Relaxed structures: SnSi11

Hydrostatic pressure was applied to SnSi11. The atoms and the lattice relaxed at each pressure.

SnSi11 (C222), at 3 GPa, relaxed in r2SCAN (VASP) (doubtful):
{"group": "C222", "cell": {"a": 2.677, "b": 6.817, "c": 20.845}, "sites": [["Si", "2a", 0, 0, 0], ["Si", "4i", 0, 0, 0.3224], ["Si", "4j", 0, 0.5, 0.1608], ["Si", "4k", 0.25, 0.25, 0.2409], ["Si", "4k", 0.25, 0.25, 0.6015], ["Si", "4k", 0.25, 0.25, 0.9196], ["Sn", "2c", 0, 0.5, 0.5]]}

SnSi11 (C222), at 3 GPa, relaxed in PBEsol (VASP):
{"group": "C222", "cell": {"a": 2.648, "b": 6.813, "c": 20.766}, "sites": [["Si", "2a", 0, 0, 0], ["Si", "4i", 0, 0, 0.3222], ["Si", "4j", 0, 0.5, 0.1609], ["Si", "4k", 0.25, 0.25, 0.241], ["Si", "4k", 0.25, 0.25, 0.6012], ["Si", "4k", 0.25, 0.25, 0.9196], ["Sn", "2c", 0, 0.5, 0.5]]}

SnSi11 (C222), at 6 GPa, relaxed in r2SCAN (VASP):
{"group": "C222", "cell": {"a": 2.649, "b": 6.773, "c": 20.68}, "sites": [["Si", "2a", 0, 0, 0], ["Si", "4i", 0, 0, 0.3227], ["Si", "4j", 0, 0.5, 0.161], ["Si", "4k", 0.25, 0.25, 0.2412], ["Si", "4k", 0.25, 0.25, 0.601], ["Si", "4k", 0.25, 0.25, 0.9195], ["Sn", "2c", 0, 0.5, 0.5]]}

SnSi11 (C222), at 6 GPa, relaxed in PBEsol (VASP):
{"group": "C222", "cell": {"a": 2.626, "b": 6.765, "c": 20.598}, "sites": [["Si", "2a", 0, 0, 0], ["Si", "4i", 0, 0, 0.3223], ["Si", "4j", 0, 0.5, 0.161], ["Si", "4k", 0.25, 0.25, 0.2412], ["Si", "4k", 0.25, 0.25, 0.6008], ["Si", "4k", 0.25, 0.25, 0.9195], ["Sn", "2c", 0, 0.5, 0.5]]}

SnSi11 (C222), at 12 GPa, relaxed in r2SCAN (VASP):
{"group": "C222", "cell": {"a": 2.606, "b": 6.691, "c": 20.383}, "sites": [["Si", "2a", 0, 0, 0], ["Si", "4i", 0, 0, 0.3229], ["Si", "4j", 0, 0.5, 0.1612], ["Si", "4k", 0.25, 0.25, 0.2415], ["Si", "4k", 0.25, 0.25, 0.6004], ["Si", "4k", 0.25, 0.25, 0.9194], ["Sn", "2c", 0, 0.5, 0.5]]}

SnSi11 (C222), at 12 GPa, relaxed in PBEsol (VASP):
{"group": "C222", "cell": {"a": 2.588, "b": 6.682, "c": 20.297}, "sites": [["Si", "2a", 0, 0, 0], ["Si", "4i", 0, 0, 0.3226], ["Si", "4j", 0, 0.5, 0.1612], ["Si", "4k", 0.25, 0.25, 0.2415], ["Si", "4k", 0.25, 0.25, 0.6002], ["Si", "4k", 0.25, 0.25, 0.9194], ["Sn", "2c", 0, 0.5, 0.5]]}
